Relaxed structures: MnCoNi2

Biaxial strain was applied to MnCoNi2 in the (001) plane. Positive strain is tensile. The atoms and the rest of the lattice relaxed, so that the only stress is the imposed one.

MnCoNi2 (Pmm2), -1.5% biaxial strain in the (001) plane, spin-polarized, relaxed in PBEsol (VASP):
{"group": "Pmm2", "cell": {"a": 3.426, "b": 3.443, "c": 10.588}, "sites": [["Co", "1b", 0, 0.5, 0.1655], ["Co", "1c", 0.5, 0, 0.4978], ["Co", "1d", 0.5, 0.5, 0.0019], ["Mn", "1a", 0, 0, 0.0031], ["Mn", "1a", 0, 0, 0.3324], ["Mn", "1a", 0, 0, 0.665], ["Ni", "1b", 0, 0.5, 0.4984], ["Ni", "1b", 0, 0.5, 0.835], ["Ni", "1c", 0.5, 0, 0.1675], ["Ni", "1c", 0.5, 0, 0.8349], ["Ni", "1d", 0.5, 0.5, 0.3328], ["Ni", "1d", 0.5, 0.5, 0.6657]]}

MnCoNi2 (Pmm2), -3% biaxial strain in the (001) plane, spin-polarized, relaxed in PBEsol (VASP):
{"group": "Pmm2", "cell": {"a": 3.374, "b": 3.391, "c": 10.759}, "sites": [["Co", "1b", 0, 0.5, 0.1657], ["Co", "1c", 0.5, 0, 0.4979], ["Co", "1d", 0.5, 0.5, 0.0017], ["Mn", "1a", 0, 0, 0.003], ["Mn", "1a", 0, 0, 0.3324], ["Mn", "1a", 0, 0, 0.6652], ["Ni", "1b", 0, 0.5, 0.4983], ["Ni", "1b", 0, 0.5, 0.835], ["Ni", "1c", 0.5, 0, 0.1673], ["Ni", "1c", 0.5, 0, 0.835], ["Ni", "1d", 0.5, 0.5, 0.3328], ["Ni", "1d", 0.5, 0.5, 0.6658]]}

MnCoNi2 (Pmm2), -4.5% biaxial strain in the (001) plane, spin-polarized, relaxed in PBEsol (VASP):
{"group": "Pmm2", "cell": {"a": 3.321, "b": 3.338, "c": 10.924}, "sites": [["Co", "1b", 0, 0.5, 0.1657], ["Co", "1c", 0.5, 0, 0.498], ["Co", "1d", 0.5, 0.5, 0.0015], ["Mn", "1a", 0, 0, 0.0028], ["Mn", "1a", 0, 0, 0.3323], ["Mn", "1a", 0, 0, 0.6654], ["Ni", "1b", 0, 0.5, 0.4984], ["Ni", "1b", 0, 0.5, 0.8351], ["Ni", "1c", 0.5, 0, 0.1671], ["Ni", "1c", 0.5, 0, 0.8349], ["Ni", "1d", 0.5, 0.5, 0.3328], ["Ni", "1d", 0.5, 0.5, 0.6659]]}

MnCoNi2 (Pmm2), -4.5% biaxial strain in the (001) plane, other dimensions held, spin-polarized, relaxed in PBEsol (VASP):
{"group": "Pmm2", "cell": {"a": 3.321, "b": 3.338, "c": 10.422}, "sites": [["Co", "1b", 0, 0.5, 0.1661], ["Co", "1c", 0.5, 0, 0.4985], ["Co", "1d", 0.5, 0.5, 0.0015], ["Mn", "1a", 0, 0, 0.0025], ["Mn", "1a", 0, 0, 0.3329], ["Mn", "1a", 0, 0, 0.665], ["Ni", "1b", 0, 0.5, 0.4987], ["Ni", "1b", 0, 0.5, 0.8344], ["Ni", "1c", 0.5, 0, 0.1672], ["Ni", "1c", 0.5, 0, 0.8344], ["Ni", "1d", 0.5, 0.5, 0.3332], ["Ni", "1d", 0.5, 0.5, 0.6656]]}
